Relaxed structures: TiSi

The outermost plane of Ti on both faces of a (100) film of TiSi was replaced by Zr, Nb or Hf. The film has 8 atoms in its cell. They relaxed, at the in-plane lattice that an earlier step gave it.

A (100) film of TiSi, about 7 Å thick, with Nb for the outermost Ti, relaxed in PBEsol (GPAW):
8
Lattice="3.7837 0 0 0 4.1313 0 0 0 18.4648" pbc="T T F"
Nb 0 1.856 6.531
Si 1.892 3.922 6.483
Si 1.892 1.856 8.3
Ti 0 3.922 8.37
Ti 0 1.856 10.095
Si 1.892 3.922 10.164
Nb 0 3.922 11.934
Si 1.892 1.856 11.982
